Relaxed structures: SnTe

One point defect at a time was put into SnTe: Te vacancy; Sn-on-Te antisite. The perfect cell has 32 atoms. Its lattice was held, and the atoms relaxed.

A neutral Te vacancy in SnTe (Fm-3m), 32-atom cell, relaxed in r2SCAN (VASP):
31
Lattice="6.3756 -6.3756 -6.3756 6.3756 6.3756 6.3756 6.3756 -6.3756 6.3756" pbc="T T T"
Te 3.31 -3.144 -3.144
Sn 6.455 -6.447 -0.087
Te 12.712 -9.527 0.029
Te 9.526 -6.347 0.037
Te 12.721 -3.152 0.037
Te 3.189 0.031 0.031
Sn 9.71 -9.618 0.068
Te 6.315 -3.172 0.059
Sn 9.602 -3.228 0.128
Te 9.547 0.059 0.059
Sn 3.42 0.585 2.946
Sn 9.615 -6.304 3.036
Sn 12.679 -3.241 3.036
Sn 12.617 -9.602 3.145
Sn 6.303 -3.335 3.131
Te 9.518 -3.144 3.061
Sn 9.709 0.072 3.131
Te 6.345 -6.337 3.222
Te 12.69 -6.316 3.203
Te 15.894 -3.311 3.231
Te 6.339 0.035 3.184
Te 12.711 0.029 3.222
Sn 12.845 -6.47 6.277
Sn 6.454 -0.08 6.299
Te 12.719 -3.19 6.407
Te 9.526 0.038 6.405
Sn 9.617 3.039 6.444
Sn 9.797 -3.423 6.94
Sn 12.165 -3.421 9.321
Sn 9.601 0.133 9.521
Sn 12.822 -0.081 12.664

A neutral Sn-on-Te antisite in SnTe (Fm-3m), 32-atom cell, spin-polarized, relaxed in r2SCAN (VASP):
{"group": "Im-3m", "cell": {"a": 12.751}, "sites": [["Sn", "2a", 0, 0, 0], ["Sn", "8c", 0.25, 0.25, 0.25], ["Sn", "12d", 0, 0.25, 0.5], ["Sn", "12e", 0, 0, 0.2437], ["Te", "6b", 0, 0, 0.5], ["Te", "24h", 0, 0.2504, 0.2504]]}

A neutral Sn-on-Te antisite in SnTe (Fm-3m), 32-atom cell, spin-polarized, relaxed in PBEsol (VASP):
{"group": "Im-3m", "cell": {"a": 12.581}, "sites": [["Sn", "2a", 0, 0, 0], ["Sn", "8c", 0.25, 0.25, 0.25], ["Sn", "12d", 0, 0.25, 0.5], ["Sn", "12e", 0, 0, 0.2446], ["Te", "6b", 0, 0, 0.5], ["Te", "24h", 0, 0.2505, 0.2505]]}
